Relaxed structures: TiSiO4

One point defect at a time was put into TiSiO4: Ti-on-Si antisite; O interstitial. The perfect cell has 48 atoms. Its lattice was held, and the atoms relaxed.

TiSiO4 (P-421m), relaxed in HSE06:
{"group": "P-42_1m", "cell": {"a": 4.362, "c": 5.667}, "sites": [["O", "4e", 0.1868, 0.6868, 0.6475], ["O", "4e", 0.2001, 0.7001, 0.1095], ["Si", "2c", 0, 0.5, 0.8828], ["Ti", "2c", 0, 0.5, 0.3696]]}

TiSiO4 (P-421m), relaxed in PBEsol:
{"group": "P-42_1m", "cell": {"a": 4.37, "c": 5.689}, "sites": [["O", "4e", 0.1871, 0.6871, 0.648], ["O", "4e", 0.2009, 0.7009, 0.1103], ["Si", "2c", 0, 0.5, 0.8835], ["Ti", "2c", 0, 0.5, 0.3713]]}

TiSiO4 (P-421m), relaxed in r2SCAN:
{"group": "P-42_1m", "cell": {"a": 4.369, "c": 5.69}, "sites": [["O", "4e", 0.1868, 0.6868, 0.6486], ["O", "4e", 0.2009, 0.7009, 0.1092], ["Si", "2c", 0, 0.5, 0.8834], ["Ti", "2c", 0, 0.5, 0.3704]]}

TiSiO4 (P-421m), relaxed in r2SCAN+rVV10:
{"group": "P-42_1m", "cell": {"a": 4.358, "c": 5.686}, "sites": [["O", "4e", 0.1871, 0.6871, 0.6486], ["O", "4e", 0.2013, 0.7013, 0.1093], ["Si", "2c", 0, 0.5, 0.8837], ["Ti", "2c", 0, 0.5, 0.3707]]}

A neutral Ti-on-Si antisite in TiSiO4 (P-421m), 48-atom cell, relaxed in HSE06:
{"group": "Fmm2", "cell": {"a": 12.337, "b": 12.337, "c": 11.335}, "sites": [["O", "8c", 0, 0.1463, 0.0542], ["O", "8c", 0, 0.1567, 0.3249], ["O", "8c", 0, 0.1568, 0.8227], ["O", "8c", 0, 0.1579, 0.5538], ["O", "8d", 0.0928, 0, 0.1764], ["O", "8d", 0.0981, 0, 0.6885], ["O", "8d", 0.1006, 0, 0.9463], ["O", "8d", 0.1057, 0, 0.4359], ["O", "16e", 0.1501, 0.2487, 0.9449], ["O", "16e", 0.1564, 0.2484, 0.1756], ["O", "16e", 0.2487, 0.0943, 0.8228], ["O", "16e", 0.2489, 0.0998, 0.5545], ["Si", "4a", 0, 0, 0.0585], ["Si", "8b", 0.25, 0.25, 0.0581], ["Si", "8c", 0, 0.2462, 0.9411], ["Si", "8d", 0.2472, 0, 0.9398], ["Ti", "4a", 0, 0, 0.3157], ["Ti", "4a", 0, 0, 0.5617], ["Ti", "4a", 0, 0, 0.817], ["Ti", "8b", 0.25, 0.25, 0.3148], ["Ti", "8c", 0, 0.2454, 0.186], ["Ti", "8d", 0.2462, 0, 0.1852]]}

A neutral Ti-on-Si antisite in TiSiO4 (P-421m), 48-atom cell, relaxed in PBEsol:
{"group": "Fmm2", "cell": {"a": 12.359, "b": 12.359, "c": 11.379}, "sites": [["O", "8c", 0, 0.146, 0.0544], ["O", "8c", 0, 0.1565, 0.8227], ["O", "8c", 0, 0.1565, 0.3255], ["O", "8c", 0, 0.1576, 0.5542], ["O", "8d", 0.0928, 0, 0.1764], ["O", "8d", 0.0985, 0, 0.6884], ["O", "8d", 0.1007, 0, 0.9459], ["O", "8d", 0.1062, 0, 0.4359], ["O", "16e", 0.1497, 0.2488, 0.9445], ["O", "16e", 0.1562, 0.2484, 0.1752], ["O", "16e", 0.2487, 0.0944, 0.8229], ["O", "16e", 0.2491, 0.1001, 0.5547], ["Si", "4a", 0, 0, 0.0582], ["Si", "8b", 0.25, 0.25, 0.0576], ["Si", "8c", 0, 0.2461, 0.9415], ["Si", "8d", 0.2467, 0, 0.94], ["Ti", "4a", 0, 0, 0.3164], ["Ti", "4a", 0, 0, 0.5623], ["Ti", "4a", 0, 0, 0.8156], ["Ti", "8b", 0.25, 0.25, 0.3138], ["Ti", "8c", 0, 0.2452, 0.1868], ["Ti", "8d", 0.2455, 0, 0.1858]]}

A neutral Ti-on-Si antisite in TiSiO4 (P-421m), 48-atom cell, relaxed in r2SCAN:
{"group": "Fmm2", "cell": {"a": 12.358, "b": 12.358, "c": 11.38}, "sites": [["O", "8c", 0, 0.1459, 0.054], ["O", "8c", 0, 0.1567, 0.3256], ["O", "8c", 0, 0.1567, 0.8232], ["O", "8c", 0, 0.1578, 0.5537], ["O", "8d", 0.0927, 0, 0.1761], ["O", "8d", 0.0983, 0, 0.6885], ["O", "8d", 0.1008, 0, 0.9465], ["O", "8d", 0.1064, 0, 0.436], ["O", "16e", 0.1497, 0.2488, 0.9451], ["O", "16e", 0.1563, 0.2484, 0.175], ["O", "16e", 0.2486, 0.0943, 0.8232], ["O", "16e", 0.249, 0.1001, 0.5543], ["Si", "4a", 0, 0, 0.0583], ["Si", "8b", 0.25, 0.25, 0.0577], ["Si", "8c", 0, 0.2461, 0.9414], ["Si", "8d", 0.2469, 0, 0.9399], ["Ti", "4a", 0, 0, 0.3159], ["Ti", "4a", 0, 0, 0.5617], ["Ti", "4a", 0, 0, 0.8164], ["Ti", "8b", 0.25, 0.25, 0.3143], ["Ti", "8c", 0, 0.2452, 0.1864], ["Ti", "8d", 0.2459, 0, 0.1854]]}

A neutral Ti-on-Si antisite in TiSiO4 (P-421m), 48-atom cell, relaxed in r2SCAN+rVV10:
{"group": "Fmm2", "cell": {"a": 12.327, "b": 12.327, "c": 11.373}, "sites": [["O", "8c", 0, 0.1458, 0.054], ["O", "8c", 0, 0.1565, 0.3257], ["O", "8c", 0, 0.1566, 0.8231], ["O", "8c", 0, 0.1577, 0.5538], ["O", "8d", 0.0928, 0, 0.1761], ["O", "8d", 0.0984, 0, 0.6885], ["O", "8d", 0.101, 0, 0.9464], ["O", "8d", 0.1065, 0, 0.436], ["O", "16e", 0.1495, 0.2487, 0.945], ["O", "16e", 0.1562, 0.2484, 0.175], ["O", "16e", 0.2486, 0.0944, 0.8232], ["O", "16e", 0.249, 0.1003, 0.5543], ["Si", "4a", 0, 0, 0.0582], ["Si", "8b", 0.25, 0.25, 0.0576], ["Si", "8c", 0, 0.2461, 0.9415], ["Si", "8d", 0.2469, 0, 0.94], ["Ti", "4a", 0, 0, 0.3157], ["Ti", "4a", 0, 0, 0.5615], ["Ti", "4a", 0, 0, 0.8163], ["Ti", "8b", 0.25, 0.25, 0.3141], ["Ti", "8c", 0, 0.2452, 0.1866], ["Ti", "8d", 0.246, 0, 0.1855]]}

A neutral O interstitial in TiSiO4 (P-421m), 48-atom cell, relaxed in HSE06:
49
Lattice="4.3617 4.3617 5.6673 -4.3617 4.3617 -5.6673 -4.3617 4.3617 5.6673" pbc="T T T"
O -3.024 5.134 -3.669
Ti -2.085 4.279 -2.095
O -5.186 5.756 -1.957
O -3.302 7.098 -1.767
O -1.324 3.469 -0.609
O -3.08 5.165 -0.579
O -5.636 7.799 -0.557
O -1.284 7.857 -0.59
Si -4.369 6.384 -0.533
O -0.869 1.291 0.596
Si -2.206 4.356 0.663
O -5.23 5.593 0.674
O -0.883 5.65 0.665
O -3.482 7.355 0.692
Si -6.539 8.731 0.664
Si -2.189 8.676 0.677
O -1.544 3.416 1.914
O -3.012 5.139 2.036
O 1.465 5.316 1.956
O -5.741 7.877 2.014
O -1.349 7.938 2.022
O -3.002 9.528 2.002
Ti -0.023 2.071 2.059
Ti 0.06 6.612 2.093
Ti -4.298 6.479 2.157
O 0.317 3.645 3.148
Ti -1.989 4.225 3.558
Ti 2.151 4.426 3.575
Ti -2.221 8.758 3.587
O -5.192 5.712 3.701
O -0.879 5.754 3.662
O -3.558 7.349 3.685
O 0.799 7.322 3.696
O -5.199 10.069 3.691
O -3.032 5.193 5.02
Si -4.296 6.471 5.01
Si -0.09 6.537 5.011
Si -4.407 10.911 5.017
O 1.277 5.169 5.072
O -1.35 7.844 5.05
O -3.071 9.584 5.064
O -0.903 5.647 6.306
O -3.508 7.394 6.293
O 0.79 7.382 6.26
O -3.499 11.782 6.265
Si -2.207 8.708 6.351
O -1.435 7.865 7.699
Ti 0.029 6.601 7.778
O 0.817 7.322 9.347

A neutral O interstitial in TiSiO4 (P-421m), 48-atom cell, relaxed in PBEsol:
49
Lattice="4.3697 4.3697 5.6893 -4.3697 4.3697 -5.6893 -4.3697 4.3697 5.6893" pbc="T T T"
O -3.034 5.132 -3.678
Ti -2.054 4.276 -2.117
O -5.209 5.773 -1.955
O -3.32 7.128 -1.783
O -1.317 3.472 -0.607
O -3.081 5.182 -0.6
O -1.29 7.861 -0.607
Si -4.377 6.395 -0.527
O -5.633 7.809 -0.546
O -0.87 1.277 0.592
Si -2.199 4.377 0.656
O -5.238 5.592 0.685
O -0.888 5.658 0.681
O -3.479 7.364 0.703
Si -2.182 8.683 0.672
Si -6.545 8.758 0.664
O -1.561 3.395 1.902
O -3.013 5.135 2.046
O 1.468 5.32 1.962
O -5.749 7.881 2.012
O -1.344 7.956 2.034
O -3.002 9.55 1.998
Ti -0.034 2.056 2.082
Ti 0.074 6.668 2.113
Ti -4.294 6.477 2.173
O 0.257 3.663 3.152
Ti -1.945 4.212 3.561
Ti 2.12 4.471 3.577
Ti -2.272 8.815 3.592
O -5.207 5.722 3.719
O -0.89 5.768 3.673
O 0.809 7.323 3.719
O -3.568 7.367 3.702
O -5.196 10.078 3.7
O -3.031 5.198 5.032
Si -4.295 6.472 5.035
Si -0.116 6.557 5.033
Si -4.429 10.931 5.043
O 1.272 5.173 5.096
O -1.36 7.859 5.055
O -3.085 9.598 5.101
O -0.905 5.662 6.344
O -3.51 7.398 6.331
O 0.787 7.406 6.269
O -3.504 11.803 6.284
Si -2.209 8.706 6.377
O -1.432 7.874 7.737
Ti 0.055 6.665 7.816
O 0.837 7.325 9.397

A neutral O interstitial in TiSiO4 (P-421m), 48-atom cell, relaxed in r2SCAN:
49
Lattice="4.3691 4.3691 5.6898 -4.3691 4.3691 -5.6898 -4.3691 4.3691 5.6898" pbc="T T T"
O -3.03 5.136 -3.686
Ti -2.069 4.281 -2.109
O -5.201 5.769 -1.956
O -3.314 7.116 -1.776
O -1.322 3.472 -0.606
O -3.084 5.179 -0.585
O -1.287 7.861 -0.596
Si -4.375 6.393 -0.531
O -5.638 7.808 -0.548
O -0.871 1.282 0.591
Si -2.201 4.372 0.659
O -5.238 5.596 0.676
O -0.887 5.655 0.671
O -3.481 7.367 0.694
Si -2.187 8.685 0.674
Si -6.545 8.752 0.664
O -1.558 3.406 1.905
O -3.014 5.14 2.04
O 1.469 5.321 1.96
O -5.749 7.886 2.014
O -1.349 7.953 2.027
O -3.006 9.545 2
Ti -0.027 2.064 2.073
Ti 0.068 6.648 2.108
Ti -4.296 6.486 2.169
O 0.279 3.66 3.157
Ti -1.963 4.218 3.566
Ti 2.136 4.454 3.584
Ti -2.251 8.797 3.596
O -5.201 5.721 3.721
O -0.888 5.769 3.681
O 0.802 7.328 3.719
O -3.565 7.362 3.707
O -5.201 10.083 3.708
O -3.036 5.2 5.042
Si -4.296 6.472 5.034
Si -0.109 6.557 5.034
Si -4.421 10.931 5.041
O 1.276 5.175 5.098
O -1.356 7.857 5.067
O -3.081 9.6 5.097
O -0.907 5.658 6.333
O -3.512 7.403 6.321
O 0.788 7.399 6.272
O -3.503 11.802 6.285
Si -2.209 8.716 6.376
O -1.436 7.875 7.729
Ti 0.043 6.642 7.812
O 0.829 7.328 9.395

A neutral O interstitial in TiSiO4 (P-421m), 48-atom cell, relaxed in r2SCAN+rVV10:
49
Lattice="4.3581 4.3581 5.6864 -4.3581 4.3581 -5.6864 -4.3581 4.3581 5.6864" pbc="T T T"
O -3.023 5.123 -3.682
Ti -2.067 4.271 -2.111
O -5.189 5.755 -1.954
O -3.304 7.096 -1.777
O -1.314 3.459 -0.607
O -3.076 5.167 -0.587
O -1.284 7.841 -0.596
Si -4.365 6.381 -0.529
O -5.62 7.787 -0.548
O -0.872 1.277 0.592
Si -2.199 4.356 0.658
O -5.225 5.58 0.676
O -0.886 5.638 0.673
O -3.47 7.35 0.694
Si -6.53 8.729 0.663
Si -2.184 8.667 0.673
O -1.556 3.391 1.904
O -3.007 5.126 2.04
O 1.466 5.312 1.959
O -5.733 7.863 2.011
O -1.345 7.935 2.026
O -3 9.524 1.999
Ti -0.03 2.059 2.075
Ti 0.067 6.628 2.108
Ti -4.289 6.469 2.169
O 0.277 3.656 3.155
Ti -1.959 4.207 3.562
Ti 2.135 4.437 3.58
Ti -2.239 8.766 3.594
O -5.189 5.705 3.718
O -0.888 5.757 3.677
O -3.556 7.345 3.704
O 0.803 7.313 3.717
O -5.189 10.058 3.705
O -3.029 5.19 5.038
Si -4.29 6.461 5.033
Si -0.101 6.534 5.032
Si -4.406 10.901 5.04
O 1.266 5.167 5.092
O -1.351 7.836 5.065
O -3.076 9.579 5.092
O -0.906 5.643 6.332
O -3.502 7.388 6.32
O 0.789 7.386 6.268
O -3.493 11.776 6.281
Si -2.206 8.694 6.371
O -1.433 7.855 7.725
Ti 0.047 6.623 7.81
O 0.827 7.315 9.392
